Computed properties of Ag3Tl3TeSe5 (Cm)

This crystal was modelled from AgInSe2 (R-3m) by replacing In by Tl, then replacing 16.7% of the Se by Te in an ordered pattern.

Structure relaxed by r2SCAN in our DFT code. Also run on that structure: the hybrid HSE06 (VASP). Relaxed separately: PBEsol (our DFT code) and the machine-learned potential PET-MAD-S 1.6.

Computing times, on virtual CPUs of a shared AMD EPYC server
Method | k-points | One run
r2SCAN (our DFT code) | 5×5×5 | 4 min on 1 CPU
PBEsol (our DFT code) | 5×5×5 | 2.8 min on 1 CPU
r2SCAN+SOC (our DFT code) | 5×5×5 | 3.4 min on 4 CPUs
HSE06 (VASP) | 6×6×6 | not given
PET-MAD-S 1.6 | n/a | under 1 s on 1 CPU
One run is the wall time to compute the 12-atom cell from scratch, at fixed geometry with those k-points, plus any analysis of its bands, orbitals and charges, which differs between methods. HSE06 (VASP) takes its exact exchange from every second k-point along each axis.

HSE06 tends to make a metal's bands too wide and its moments too large, so a GGA is often nearer to measurement. The density of states is a broadened average over interpolated bands, and can be 20% or more from the value at the Fermi level itself.

The crystal is monoclinic, Cm (No. 8), with a = 7.137 Å, b = 12.308 Å, c = 7.035 Å, β = 109.9°. Its sites are Te 2a (0.070, 0, 0.217); Se 4b (0.071, 0.3322, 0.233), 4b (0.097, 0.1675, 0.769), 2a (0.594, 0, 0.772); Ag 4b (0.325, 0.3275, 0.997), 2a (0.345, 0, 0.996); Tl 2a (0.823, 0, 0.501), 4b (0.341, 0.1721, 0.507).

At 0 K, r2SCAN finds no imaginary vibration at the zone centre. Its r2SCAN energy of mixing from AgTlSe2 and AgTlTe2 in the R-3m structure is +4 meV/atom.

Property | r2SCAN | HSE06 | PBEsol | PET-MAD-S 1.6
Formation energy (eV/atom) | −0.184 | n/a | −0.130 | −0.202
Volume per atom (Å³) | 24.21 | n/a | 23.33 | 24.19
Bulk modulus (GPa) | n/a | n/a | 63 | 58
Density of states within 0.4 eV of E_F (states/eV per atom) | 0.52 | 0.43 | 0.56 | n/a
Shear modulus (GPa) | n/a | n/a | 21 | 20
Debye temperature from elasticity (K) | n/a | n/a | 184 | 179

It has no band gap in r2SCAN. It has none in HSE06 either. The hybrid HSE06 in our DFT code has no result, as its relaxation didn't settle in 14 steps.